Relaxed structures: CdI2

In CdI2, every Cd atom was replaced by Zn or Hg. Each began in the structure of CdI2, and the atoms and the lattice relaxed within its symmetry.

CdI2 (R-3m), relaxed in rVV10 (our DFT code):
{"group": "R-3m", "cell": {"a": 4.312, "c": 40.889}, "sites": [["Cd", "3a", 0, 0, 0], ["Cd", "3b", 0, 0, 0.5], ["I", "6c", 0, 0, 0.1239], ["I", "6c", 0, 0, 0.2905]]}

CdI2 (R-3m), relaxed in r2SCAN+D3(BJ) (VASP):
{"group": "R-3m", "cell": {"a": 4.257, "c": 41.446}, "sites": [["Cd", "3a", 0, 0, 0], ["Cd", "3b", 0, 0, 0.5], ["I", "6c", 0, 0, 0.1252], ["I", "6c", 0, 0, 0.2918]]}

CdI2 (started in R-3m), relaxed in HSE06+D3(BJ) (our DFT code):
{"group": "C2/m", "cell": {"a": 7.275, "b": 4.196, "c": 13.634, "beta": 100.25}, "sites": [["Cd", "2a", 0, 0, 0], ["Cd", "2d", 0, 0.5, 0.5], ["I", "4i", 0.1238, 0, 0.3723], ["I", "4i", 0.2091, 0.5, 0.1278]]}

CdI2 (started in R-3m), relaxed in optB88-vdW (CP2K):
{"group": "C2/m", "cell": {"a": 7.494, "b": 4.327, "c": 14.143, "beta": 100.19}, "sites": [["Cd", "2a", 0, 0, 0], ["Cd", "2d", 0, 0.5, 0.5], ["I", "4i", 0.1247, 0, 0.374], ["I", "4i", 0.2088, 0.5, 0.126]]}

ZnI2 (R-3m), relaxed in rVV10 (our DFT code):
{"group": "R-3m", "cell": {"a": 4.106, "c": 40.317}, "sites": [["I", "6c", 0, 0, 0.1256], ["I", "6c", 0, 0, 0.2923], ["Zn", "3a", 0, 0, 0], ["Zn", "3b", 0, 0, 0.5]]}

ZnI2 (started in R-3m), relaxed in HSE06+D3(BJ) (our DFT code):
{"group": "C2/m", "cell": {"a": 6.914, "b": 3.992, "c": 13.382, "beta": 99.93}, "sites": [["I", "4i", 0.1258, 0, 0.3774], ["I", "4i", 0.2076, 0.5, 0.1226], ["Zn", "2a", 0, 0, 0], ["Zn", "2d", 0, 0.5, 0.5]]}

ZnI2 (started in R-3m), relaxed in optB88-vdW (CP2K):
{"group": "C2/m", "cell": {"a": 7.124, "b": 4.116, "c": 13.921, "beta": 99.9}, "sites": [["I", "4i", 0.1266, 0, 0.3795], ["I", "4i", 0.2074, 0.5, 0.1205], ["Zn", "2a", 0, 0, 0], ["Zn", "2d", 0, 0.5, 0.5]]}

HgI2 (R-3m), unstable to distortion according to a learned potential, relaxed in rVV10 (our DFT code):
{"group": "R-3m", "cell": {"a": 4.362, "c": 40.398}, "sites": [["Hg", "3a", 0, 0, 0], ["Hg", "3b", 0, 0, 0.5], ["I", "6c", 0, 0, 0.1225], ["I", "6c", 0, 0, 0.2892]]}

HgI2 (started in R-3m), unstable to distortion according to a learned potential, relaxed in optB88-vdW (CP2K):
{"group": "C2/m", "cell": {"a": 7.578, "b": 4.38, "c": 14.041, "beta": 100.42}, "sites": [["Hg", "2a", 0, 0, 0], ["Hg", "2d", 0, 0.5, 0.5], ["I", "4i", 0.1243, 0, 0.3709], ["I", "4i", 0.2104, 0.5, 0.1292]]}

HgI2 (C2/m), held on the lattice of CdI2, relaxed in rVV10 (our DFT code):
{"group": "C2/m", "cell": {"a": 7.47, "b": 4.311, "c": 13.868, "beta": 100.34}, "sites": [["Hg", "2a", 0, 0, 0], ["Hg", "2d", 0, 0.5, 0.5], ["I", "4i", 0.1224, 0, 0.3674], ["I", "4i", 0.2109, 0.5, 0.1326]]}

HgI2 (started in C2/m), held on the lattice of CdI2, relaxed in r2SCAN+D3(BJ) (VASP):
{"group": "R-3m", "cell": {"a": 4.257, "c": 41.442}, "sites": [["Hg", "3a", 0, 0, 0], ["Hg", "3b", 0, 0, 0.5], ["I", "6c", 0, 0, 0.1241], ["I", "6c", 0, 0, 0.2908]]}

HgI2 (started in C2/m), held on the lattice of CdI2, relaxed in HSE06+D3(BJ) (our DFT code):
{"group": "R-3m", "cell": {"a": 4.198, "c": 40.249}, "sites": [["Hg", "3a", 0, 0, 0], ["Hg", "3b", 0, 0, 0.5], ["I", "6c", 0, 0, 0.1233], ["I", "6c", 0, 0, 0.29]]}

HgI2 (C2/m), held on the lattice of CdI2, relaxed in optB88-vdW (CP2K):
{"group": "C2/m", "cell": {"a": 7.496, "b": 4.326, "c": 14.142, "beta": 100.18}, "sites": [["Hg", "2a", 0, 0, 0], ["Hg", "2d", 0, 0.5, 0.5], ["I", "4i", 0.1231, 0, 0.3703], ["I", "4i", 0.2095, 0.5, 0.1298]]}
